Relaxed structures: Y10In3Sn3

One point defect at a time was put into Y10In3Sn3: Y vacancy (next to 3 In, 3 Sn and 2 Y); In vacancy. The perfect cell has 32 atoms. Its lattice was held, and the atoms relaxed.

Y10In3Sn3 (P-62m), relaxed in r2SCAN:
{"group": "P-62m", "cell": {"a": 8.965, "c": 6.693}, "sites": [["In", "3f", 0, 0.602, 0], ["Sn", "3g", 0, 0.3971, 0.5], ["Y", "3f", 0, 0.2399, 0], ["Y", "3g", 0, 0.7598, 0.5], ["Y", "4h", "1/3", "2/3", 0.2462]]}

Y10In3Sn3 (P-62m), relaxed in PBEsol:
{"group": "P-62m", "cell": {"a": 8.879, "c": 6.556}, "sites": [["In", "3f", 0, 0.3991, 0], ["Sn", "3g", 0, 0.6025, 0.5], ["Y", "3f", 0, 0.7617, 0], ["Y", "3g", 0, 0.2393, 0.5], ["Y", "4h", "1/3", "2/3", 0.2473]]}

Y10In3Sn3 (P-62m), relaxed in r2SCAN+rVV10:
{"group": "P-62m", "cell": {"a": 8.939, "c": 6.654}, "sites": [["In", "3f", 0, 0.6018, 0], ["Sn", "3g", 0, 0.3973, 0.5], ["Y", "3f", 0, 0.2394, 0], ["Y", "3g", 0, 0.7602, 0.5], ["Y", "4h", "1/3", "2/3", 0.2463]]}

A neutral Y vacancy (next to 3 In, 3 Sn and 2 Y) in Y10In3Sn3 (P-62m), 32-atom cell, relaxed in r2SCAN:
{"group": "P3", "cell": {"a": 8.965, "c": 13.387}, "sites": [["In", "3d", 0.3316, 0.2683, 0.004], ["In", "3d", 0.3351, 0.2692, 0.4993], ["Sn", "3d", 0.3294, 0.0595, 0.2478], ["Sn", "3d", 0.334, 0.0648, 0.7513], ["Y", "1a", 0, 0, 0.1253], ["Y", "1a", 0, 0, 0.3762], ["Y", "1a", 0, 0, 0.6231], ["Y", "1a", 0, 0, 0.8782], ["Y", "1c", "2/3", "1/3", 0.3632], ["Y", "1c", "2/3", "1/3", 0.622], ["Y", "1c", "2/3", "1/3", 0.8877], ["Y", "3d", 0.0842, 0.6642, 0.2439], ["Y", "3d", 0.0898, 0.4238, 0.0038], ["Y", "3d", 0.0909, 0.6651, 0.751], ["Y", "3d", 0.091, 0.4243, 0.4991]]}

A neutral Y vacancy (next to 3 In, 3 Sn and 2 Y) in Y10In3Sn3 (P-62m), 32-atom cell, relaxed in PBEsol:
{"group": "P3", "cell": {"a": 8.879, "c": 13.113}, "sites": [["In", "3d", 0.0004, 0.5987, 0.0075], ["In", "3d", 0.0018, 0.6008, 0.4984], ["Sn", "3d", 0.0008, 0.3988, 0.7521], ["Sn", "3d", 0.3984, 0.0016, 0.2449], ["Y", "1b", "1/3", "2/3", 0.3619], ["Y", "1b", "1/3", "2/3", 0.6227], ["Y", "1b", "1/3", "2/3", 0.8874], ["Y", "1c", "2/3", "1/3", 0.1265], ["Y", "1c", "2/3", "1/3", 0.3754], ["Y", "1c", "2/3", "1/3", 0.6239], ["Y", "1c", "2/3", "1/3", 0.8783], ["Y", "3d", 0.0002, 0.2396, 0.4989], ["Y", "3d", 0.0012, 0.7575, 0.2449], ["Y", "3d", 0.0016, 0.7605, 0.7506], ["Y", "3d", 0.2388, 0.0015, 0.0029]]}

A neutral Y vacancy (next to 3 In, 3 Sn and 2 Y) in Y10In3Sn3 (P-62m), 32-atom cell, relaxed in r2SCAN+rVV10:
{"group": "P3", "cell": {"a": 8.939, "c": 13.308}, "sites": [["In", "3d", 0.0018, 0.602, 0.4991], ["In", "3d", 0.3989, 0.3976, 0.005], ["Sn", "3d", 0.0008, 0.3986, 0.7515], ["Sn", "3d", 0.3974, 0.0035, 0.2469], ["Y", "1b", "1/3", "2/3", 0.3626], ["Y", "1b", "1/3", "2/3", 0.6221], ["Y", "1b", "1/3", "2/3", 0.888], ["Y", "1c", "2/3", "1/3", 0.1255], ["Y", "1c", "2/3", "1/3", 0.376], ["Y", "1c", "2/3", "1/3", 0.6232], ["Y", "1c", "2/3", "1/3", 0.8784], ["Y", "3d", 0.0001, 0.2414, 0.4991], ["Y", "3d", 0.0003, 0.2426, 0.0038], ["Y", "3d", 0.0015, 0.7598, 0.7508], ["Y", "3d", 0.0024, 0.7547, 0.2441]]}

A neutral In vacancy in Y10In3Sn3 (P-62m), 32-atom cell, relaxed in r2SCAN:
{"group": "Amm2", "cell": {"a": 13.387, "b": 15.528, "c": 8.965}, "sites": [["In", "2b", 0.5, 0, 0.3955], ["In", "4d", 0, 0.1979, 0.8011], ["In", "4e", 0.5, 0.1988, 0.8008], ["Sn", "4c", 0.2445, 0, 0.6016], ["Sn", "8f", 0.2504, 0.198, 0.1991], ["Y", "2a", 0, 0, 0.7599], ["Y", "2b", 0.5, 0, 0.76], ["Y", "4c", 0.2604, 0, 0.2409], ["Y", "4d", 0, 0.1198, 0.1189], ["Y", "4e", 0.5, 0.1199, 0.1186], ["Y", "8f", 0.1251, 0.1699, 0.4989], ["Y", "8f", 0.2484, 0.1193, 0.8814], ["Y", "8f", 0.3765, 0.1671, 0.501]]}

A neutral In vacancy in Y10In3Sn3 (P-62m), 32-atom cell, relaxed in PBEsol:
{"group": "Amm2", "cell": {"a": 13.113, "b": 15.379, "c": 8.879}, "sites": [["In", "2b", 0.5, 0, 0.6032], ["In", "4d", 0, 0.1984, 0.1988], ["In", "4e", 0.5, 0.1994, 0.2], ["Sn", "4c", 0.247, 0, 0.3983], ["Sn", "8f", 0.2502, 0.1985, 0.801], ["Y", "2a", 0, 0, 0.2373], ["Y", "2b", 0.5, 0, 0.24], ["Y", "4c", 0.2582, 0, 0.7601], ["Y", "4d", 0, 0.1197, 0.8802], ["Y", "4e", 0.5, 0.1191, 0.882], ["Y", "8f", 0.1251, 0.1684, 0.501], ["Y", "8f", 0.2478, 0.1192, 0.1186], ["Y", "8f", 0.3757, 0.1674, 0.4994]]}

A neutral In vacancy in Y10In3Sn3 (P-62m), 32-atom cell, relaxed in r2SCAN+rVV10:
{"group": "Amm2", "cell": {"a": 13.308, "b": 15.484, "c": 8.939}, "sites": [["In", "2b", 0.5, 0, 0.3958], ["In", "4d", 0, 0.198, 0.8012], ["In", "4e", 0.5, 0.1989, 0.8007], ["Sn", "4c", 0.2451, 0, 0.6016], ["Sn", "8f", 0.2503, 0.1982, 0.1991], ["Y", "2a", 0, 0, 0.7598], ["Y", "2b", 0.5, 0, 0.7602], ["Y", "4c", 0.26, 0, 0.2406], ["Y", "4d", 0, 0.1196, 0.1193], ["Y", "4e", 0.5, 0.1197, 0.1185], ["Y", "8f", 0.125, 0.1695, 0.4987], ["Y", "8f", 0.2484, 0.1193, 0.8815], ["Y", "8f", 0.3764, 0.1671, 0.501]]}
